Relaxed structures: HfO2

A uniaxial stress strained HfO2 along [001]. Positive strain is tensile. The atoms and the rest of the lattice relaxed, so that the only stress is the imposed one.

HfO2 (P21/c), -1% uniaxial strain along [001], relaxed in PBEsol (VASP):
{"group": "P2_1/c", "cell": {"a": 5.076, "b": 5.175, "c": 5.193, "beta": 99.43}, "sites": [["Hf", "4e", 0.2772, 0.0422, 0.2078], ["O", "4e", 0.0747, 0.1553, 0.8339], ["O", "4e", 0.447, 0.7411, 0.9824]]}

HfO2 (P21/c), -2% uniaxial strain along [001], relaxed in PBEsol (VASP):
{"group": "P2_1/c", "cell": {"a": 5.075, "b": 5.191, "c": 5.141, "beta": 99.18}, "sites": [["Hf", "4e", 0.2769, 0.0417, 0.2081], ["O", "4e", 0.0777, 0.149, 0.8279], ["O", "4e", 0.4471, 0.7406, 0.9838]]}

HfO2 (P21/c), -3% uniaxial strain along [001], relaxed in PBEsol (VASP):
{"group": "P2_1/c", "cell": {"a": 5.075, "b": 5.206, "c": 5.088, "beta": 98.91}, "sites": [["Hf", "4e", 0.2764, 0.041, 0.2085], ["O", "4e", 0.0804, 0.1433, 0.8222], ["O", "4e", 0.4474, 0.7402, 0.9852]]}

HfO2 (P21/c), -3% uniaxial strain along [001], other dimensions held, relaxed in PBEsol (VASP):
{"group": "P2_1/c", "cell": {"a": 5.073, "b": 5.157, "c": 5.088, "beta": 99.36}, "sites": [["Hf", "4e", 0.2767, 0.0409, 0.2079], ["O", "4e", 0.0806, 0.1421, 0.8208], ["O", "4e", 0.4467, 0.7405, 0.9857]]}
